Al4Co4Ni4CuAg3 (Immm)

Al4Co4Ni4CuAg3 was built from TiCoNiCu (Pmmm) by replacing Ti by Al, then replacing 75% of the Cu by Ag in an ordered pattern.

PBEsol: plane-wave DFT (our DFT code), gave the structure
HSE06: hybrid DFT (our DFT code), relaxed for itself
MACE-MPA-0: machine-learned potential, relaxed for itself
r2SCAN: meta-GGA DFT (VASP), at the PBEsol geometry

Computing times, on virtual CPUs of a shared AMD EPYC server
Method | k-points | One run
PBEsol (our DFT code) | 6×6×6 | 96 s on 2 CPUs
r2SCAN (VASP) | 6×6×6 | not given
HSE03 (our DFT code) | 6×6×6 | 2.5 min on 16 CPUs
HSE06 (our DFT code) | 6×6×6 | 2.2 min on 16 CPUs
MACE-MPA-0 | n/a | under 1 s on 1 CPU
PBEsol+DMFT (w2dynamics) | 6×6×6 | not given
One run is the wall time to compute the 16-atom cell from scratch, at fixed geometry with those k-points, plus any analysis of its bands, orbitals and charges, which differs between methods. DMFT's k-points and times are for primitive cells, which can have fewer atoms, and one run covers its bands and all the iterations of its loop.

HSE06 tends to make a metal's bands too wide and its moments too large, so a GGA is often nearer to measurement. The density of states is a broadened average over interpolated bands, and can be 20% or more from the value at the Fermi level itself. Bulk Al4Co4Ni4CuAg3 was computed with parallel spins. At its relaxed geometry under PBEsol, one antiparallel start ends about 30 meV per magnetic atom higher, and no other order was tried.

Orthorhombic, Immm (No. 71), with a = 6.620 Å, b = 7.639 Å, c = 7.724 Å
Al 8l (0, 0.250, 0.251)
Co 8m (0.241, 0, 0.256)
Ni 8n (0.257, 0.256, 0)
Ag 2b (1/2, 0, 0), 2d (0, 1/2, 0), 2a (0, 0, 0)
Cu 2c (0, 0, 1/2)

At 0 K, MACE-MPA-0 finds no imaginary vibration at the zone centre. Its PBEsol energy of mixing from AlCoNiCu and AlCoNiAg in the Pmmm structure is +5 meV/atom.

Property | Method and value
Formation energy (eV/atom) | PBEsol gives −0.117, MACE-MPA-0 gives −0.099
Spin moment per atom (μB) | PBEsol gives 0.22, HSE06 gives 0.45, r2SCAN gives 0.29
Volume per atom (Å³) | PBEsol gives 12.21, MACE-MPA-0 gives 12.79
Bulk modulus (GPa) | MACE-MPA-0 gives 154
Density of states within 0.4 eV of E_F (states/eV per atom) | PBEsol gives 0.88, HSE06 gives 0.32, r2SCAN gives 0.63

It has no band gap in PBEsol, and the states at the Fermi level are mainly Co d and Ni d. It has none in HSE03 or HSE06 either. The force field EAM has no result, as it relaxes the crystal to another structure. Dynamical mean-field theory (PBEsol+DMFT in w2dynamics; U = 7.3 eV and J = 0.88 eV on Co d; U = 8.5 eV and J = 0.93 eV on Ni d) describes the paramagnet at 600 K. Such results depend on U and J. The paramagnet is a Fermi liquid. It has a mass enhancement of 1.9 and no large unscreened d moment.